Trigonal Cu2PBr from first principles

This crystal was modelled from Mg2PBr (R-3m; itself made from EuSe by substitution) by replacing Mg by Cu.

Method
Structure relaxed by PBEsol in the program VASP. Relaxed separately: the machine-learned potential PET-OMat-S.

Computing times, on virtual CPUs of a shared server
Method | k-points | One run
PBEsol (VASP) | 11×11×11 | 84 s on 1 CPU
PET-OMat-S | n/a | under 1 s on 1 CPU
One run is the wall time to compute the 4-atom cell from scratch, at fixed geometry with those k-points, plus any analysis of its bands, orbitals and charges, which differs between methods.

A machine-learned potential finds that this structure, once disturbed, distorts and gains at least 119 meV per atom. The density of states is a broadened average over interpolated bands, and can be 20% or more from the value at the Fermi level itself. The formation energy's elemental references include the Br2 molecule and orthorhombic P. The Fermi velocity is from interpolated bands, which at times puts it 10 to 20% too low.

Structure
The crystal is trigonal (R-3m). Its primitive cell in POSCAR format:
Cu2PBr
1.0
1.71 2.9617 0
-1.71 2.9617 0
0 -1.9745 6.2694
Cu P Br
2 1 1
Direct
0.2358 0.2358 0.7075
0.7642 0.7642 0.2925
0.5 0.5 0.5
0 0 0

Properties
Property | Method and value
Formation energy (eV/atom) | PBEsol gives −0.038, PET-OMat-S gives −0.005
Volume per atom (Å³) | PBEsol gives 15.88, PET-OMat-S gives 16.83
Bulk modulus (GPa) | PET-OMat-S gives 71
Density of states at E_F (states/eV per atom) | PBEsol gives 0.39
Mean Fermi velocity (10⁵ m/s) | PBEsol gives 6.5

It has no band gap in PBEsol, and the states at the Fermi level are mainly Cu d and P p.

Stability
At 0 K, PET-OMat-S finds it unstable, with imaginary vibration at the zone centre (down to 44i cm⁻¹).